Crystal record: HfTi2Fe (Immm)

HfTi2Fe was built from Ti3Cr (Imm2) by replacing 33.3% of the Ti by Hf in an ordered pattern, then replacing Cr by Fe.

r2SCAN: meta-GGA DFT (our DFT code), gave the structure
HSE06: hybrid DFT (our DFT code), relaxed for itself
PBEsol: plane-wave DFT (our DFT code), relaxed for itself

Computing times, on virtual CPUs of a shared AMD EPYC server
Method | k-points | One run
r2SCAN (our DFT code) | 12×12×12 | 1.9 min on 1 CPU
PBEsol (our DFT code) | 12×12×12 | 72 s on 1 CPU
LAK (VASP) | 12×12×12 | not given
MS0 (VASP) | 12×12×12 | not given
HSE06 (our DFT code) | 10×10×10 | 61 s on 8 CPUs
RPA@r2SCAN (VASP) | n/a | not given
One run is the wall time to compute the 4-atom cell from scratch, at fixed geometry with those k-points, plus any analysis of its bands, orbitals and charges, which differs between methods. The RPA's time for a cell covers about twenty starts of its program, on the primitive cell and several k-meshes, which count as one run.

The properties listed below are for a state with no moment on Fe. HSE06 tends to make a metal's bands too wide and its moments too large, so a GGA is often nearer to measurement. The density of states is a broadened average over interpolated bands, and can be 20% or more from the value at the Fermi level itself.

data_HfTi2Fe
_symmetry_space_group_name_H-M 'Immm'
_symmetry_Int_Tables_number 71
_cell_length_a 3.07
_cell_length_b 4.525
_cell_length_c 9.286
_cell_angle_alpha 90
_cell_angle_beta 90
_cell_angle_gamma 90
loop_
_atom_site_label
_atom_site_fract_x
_atom_site_fract_y
_atom_site_fract_z
Hf1 0 0.5 0
Ti1 0 0 0.2177
Fe1 0.5 0 0

Property | Method and value
Formation energy (eV/atom) | r2SCAN gives −0.071, HSE06 gives 0.062, PBEsol gives −0.197
Volume per atom (Å³) | r2SCAN gives 16.12, HSE06 gives 16.18, PBEsol gives 15.65
Bulk modulus (GPa) | PBEsol gives 142
Density of states at E_F (states/eV per atom) | r2SCAN gives 0.89, HSE06 gives 0.58, PBEsol gives 1.04
Shear modulus (GPa) | PBEsol gives 66
Debye temperature from elasticity (K) | PBEsol gives 366

It has no band gap in r2SCAN, and the states at the Fermi level are mainly Ti d. It has none in HSE06 either.

At 0 K, r2SCAN finds no imaginary vibration at the zone centre. The RPA's numerical error is about 5 meV per atom in a crystal with a clear gap and 15 in one without, or at times three times that, so it doesn't resolve smaller differences. Its formation energies count from magnetic elements whose own energies can be 0.1 to 0.2 eV per atom off. In RPA@r2SCAN (VASP), at the r2SCAN geometry, this crystal's formation energy from the elements is −0.128 eV/atom.